Orthorhombic Sr4Mn3P5 from first principles

The starting structure is that of Sr4Zn3Si5 (P-6m2), with Zn replaced by Mn, and Si replaced by P.

Method
VASP relaxed the atoms and the lattice in PBE, with PBE PAW potentials (P, Mn_pv, Sr_sv), a 520 eV cutoff, Gaussian smearing of 0.1 eV and 6×4×2 k-points along the computed cell's own vectors. The spins are collinear and spin–orbit coupling is left out, so no moment has an orbital part. An atom's moment is the part within a sphere round it, so the atoms' moments needn't add up to the cell's. In a test, such moments on V to Ni lay typically 0.2 to 0.4 μB from measured ordered moments. In a test, a search of spin orders like the one below ended with antiparallel spins for three in four known antiferromagnets, and with parallel ones for seven in eight ferromagnets.

Computing times, on virtual CPUs of a shared server
Method | k-points | Work | Runs | Total CPU time
PBE (VASP) | 6×4×2 | 1 cell of 24 atoms, relaxed | 19 | 24 h
A total includes any relaxation, mostly from another method's geometry, and further runs for band edges, spin states, other properties or references, whose cells and meshes can differ.

A machine-learned potential finds that the relaxed structure, once disturbed, distorts and gains about 15 meV per atom or more. The PBE formation energy is against the pure elements, each relaxed by the same method, and has no fitted corrections. In a test on known compounds, such values lay typically 0.05 eV per atom from measured enthalpies, and over 0.18 in one case of ten. It doesn't show whether the crystal is stable against other compounds.

Structure
The crystal is orthorhombic (Amm2). Its 24-atom cell in extended XYZ format, in Å:
24
Lattice="4.1594 0 0 0 7.2198 0 0 0 18.1239" pbc="T T T"
P 2.08 1.219 4.45
P 2.08 1.219 13.674
P 0 0.134 0
P 0 7.199 9.062
P 2.08 1.071 0
P 0 4.828 4.45
P 0 4.828 13.674
P 2.08 3.743 0
P 2.08 3.589 9.062
P 0 4.681 0
Mn 2.08 1.205 9.062
Mn 0 7.212 4.422
Mn 0 7.212 13.702
Mn 0 4.815 9.062
Mn 2.08 3.602 4.422
Mn 2.08 3.602 13.702
Sr 0 2.409 2.11
Sr 0 2.405 11.375
Sr 0 2.405 6.749
Sr 0 2.409 16.014
Sr 2.08 6.019 2.11
Sr 2.08 6.014 11.375
Sr 2.08 6.014 6.749
Sr 2.08 6.019 16.014

Spin moments in μB, in the same order of atoms:
PBE: 0.00 0.00 0.01 0.00 0.00 0.00 0.00 −0.01 0.00 0.00 −3.33 3.36 3.36 3.33 −3.36 −3.36 0.01 0.02 0.02 0.01 −0.01 −0.02 −0.02 −0.01

Results
Net spin moment of the 24-atom cell: PBE gives 0.01 μB
Formation energy: PBE gives −0.569 eV/atom
Volume: PBE gives 22.68 Å³ per atom

In PBE the state given has antiparallel spins that cancel, and no gap or one of under 0.1 eV. Its spins started with sizes of 4 μB on Mn. The cell was doubled to hold this order. The crystal was first relaxed from a start with parallel spins, and two other patterns of signs were then tried at that geometry. The lower lay 90 meV per atom of Mn below the first state, so it was relaxed in its turn and is the one given. The first had parallel spins, with a net moment of 22.69 μB for this cell. An order that wasn't tried may lie lower. The relaxation kept the symmetry of the atoms and their starting spins. Any distortions of under 0.02 Å were then averaged out. The crystal started in the space group P-6m2 and ended in Amm2. That change may belong to this one state at 0 K, and need not be seen in a sample.